Relaxed structures: Fe

In pure Fe, one Fe atom in 36 was replaced by Ga, Ag or Pt. All runs used one cell of 36 atoms, in which the atoms and the lattice relaxed.

Ga substituting for Fe in Fe (P63/mmc), 1 in 36, spin-polarized, relaxed in r2SCAN (doubtful: the cells may be in different spin or electronic states, so their differences needn't come from the stated change):
{"group": "P-6m2", "cell": {"a": 7.617, "c": 8.774}, "sites": [["Fe", "1b", 0, 0, 0.5], ["Fe", "1c", "1/3", "2/3", 0], ["Fe", "1d", "1/3", "2/3", 0.5], ["Fe", "1e", "2/3", "1/3", 0], ["Fe", "1f", "2/3", "1/3", 0.5], ["Fe", "6l", 0.3358, 0.0005, 0], ["Fe", "6m", 0.3321, 0.0005, 0.5], ["Fe", "6n", 0.1085, 0.5543, 0.2504], ["Fe", "6n", 0.112, 0.2241, 0.2491], ["Fe", "6n", 0.4464, 0.2232, 0.2505], ["Ga", "1a", 0, 0, 0]]}

Ga substituting for Fe in Fe (P63/mmc), 1 in 36, spin-polarized, relaxed in PBEsol (doubtful):
{"group": "P-6m2", "cell": {"a": 7.313, "c": 7.766}, "sites": [["Fe", "1b", 0, 0, 0.5], ["Fe", "1c", "1/3", "2/3", 0], ["Fe", "1d", "1/3", "2/3", 0.5], ["Fe", "1e", "2/3", "1/3", 0], ["Fe", "1f", "2/3", "1/3", 0.5], ["Fe", "6l", 0.3406, 0.0011, 0], ["Fe", "6m", 0.3354, 0.0009, 0.5], ["Fe", "6n", 0.1097, 0.5548, 0.2507], ["Fe", "6n", 0.1133, 0.2267, 0.2564], ["Fe", "6n", 0.444, 0.222, 0.251], ["Ga", "1a", 0, 0, 0]]}

Ag substituting for Fe in Fe (P63/mmc), 1 in 36, spin-polarized, relaxed in r2SCAN (doubtful: the cells may be in different spin or electronic states, so their differences needn't come from the stated change):
{"group": "P-6m2", "cell": {"a": 7.614, "c": 8.81}, "sites": [["Ag", "1a", 0, 0, 0], ["Fe", "1b", 0, 0, 0.5], ["Fe", "1c", "1/3", "2/3", 0], ["Fe", "1d", "1/3", "2/3", 0.5], ["Fe", "1e", "2/3", "1/3", 0], ["Fe", "1f", "2/3", "1/3", 0.5], ["Fe", "6l", 0.3435, 0.0018, 0], ["Fe", "6m", 0.3335, 0.0018, 0.5], ["Fe", "6n", 0.1092, 0.5546, 0.2512], ["Fe", "6n", 0.1147, 0.2295, 0.2536], ["Fe", "6n", 0.4451, 0.2226, 0.2497]]}

Ag substituting for Fe in Fe (P63/mmc), 1 in 36, spin-polarized, relaxed in PBEsol (doubtful):
{"group": "P-6m2", "cell": {"a": 7.336, "c": 7.783}, "sites": [["Ag", "1a", 0, 0, 0], ["Fe", "1b", 0, 0, 0.5], ["Fe", "1c", "1/3", "2/3", 0], ["Fe", "1d", "1/3", "2/3", 0.5], ["Fe", "1e", "2/3", "1/3", 0], ["Fe", "1f", "2/3", "1/3", 0.5], ["Fe", "6l", 0.0005, 0.3428, 0], ["Fe", "6m", 0.3362, 0.0009, 0.5], ["Fe", "6n", 0.1098, 0.5549, 0.2516], ["Fe", "6n", 0.115, 0.23, 0.2595], ["Fe", "6n", 0.4434, 0.2217, 0.2505]]}

Pt substituting for Fe in Fe (P63/mmc), 1 in 36, spin-polarized, relaxed in r2SCAN (doubtful: the cells may be in different spin or electronic states, so their differences needn't come from the stated change):
{"group": "P-6m2", "cell": {"a": 7.602, "c": 8.805}, "sites": [["Fe", "1b", 0, 0, 0.5], ["Fe", "1c", "1/3", "2/3", 0], ["Fe", "1d", "1/3", "2/3", 0.5], ["Fe", "1e", "2/3", "1/3", 0], ["Fe", "1f", "2/3", "1/3", 0.5], ["Fe", "6l", 0.3415, 0.0019, 0], ["Fe", "6m", 0.0005, 0.332, 0.5], ["Fe", "6n", 0.1095, 0.5547, 0.2507], ["Fe", "6n", 0.1132, 0.2265, 0.2525], ["Fe", "6n", 0.4461, 0.2231, 0.2506], ["Pt", "1a", 0, 0, 0]]}

Pt substituting for Fe in Fe (P63/mmc), 1 in 36, spin-polarized, relaxed in PBEsol (doubtful):
{"group": "P-6m2", "cell": {"a": 7.331, "c": 7.753}, "sites": [["Fe", "1b", 0, 0, 0.5], ["Fe", "1c", "1/3", "2/3", 0], ["Fe", "1d", "1/3", "2/3", 0.5], ["Fe", "1e", "2/3", "1/3", 0], ["Fe", "1f", "2/3", "1/3", 0.5], ["Fe", "6l", 0.0007, 0.3399, 0], ["Fe", "6m", 0.335, 0.0006, 0.5], ["Fe", "6n", 0.1098, 0.5549, 0.2512], ["Fe", "6n", 0.1145, 0.2291, 0.2565], ["Fe", "6n", 0.4444, 0.2222, 0.2506], ["Pt", "1a", 0, 0, 0]]}
